Relaxed structures: MnSi

Films of MnSi with (001) faces were cut to different thicknesses. Each has the bulk's composition, and bare surfaces. The in-plane lattice was held at the bulk's, and all atoms relaxed.

The (001) surface of MnSi (P213), 9.1 Å film, spin-polarized, relaxed in PBE (Quantum ESPRESSO):
16
Lattice="4.5182 0 0 0 4.5182 0 0 0 20.8198" pbc="T T F"
Mn 1.627 1.755 6.594
Si 0.671 4.008 6.636
Si 3.828 1.547 7.379
Mn 2.92 3.87 7.512
Mn 0.612 2.861 8.774
Si 1.571 0.672 8.896
Si 2.951 2.944 9.701
Mn 3.893 0.619 9.768
Mn 1.634 1.641 11.052
Si 0.691 3.834 11.119
Si 3.83 1.587 11.924
Mn 2.871 3.916 12.046
Mn 0.661 2.907 13.308
Si 1.569 0.712 13.441
Mn 3.886 0.504 14.226
Si 2.93 2.769 14.184
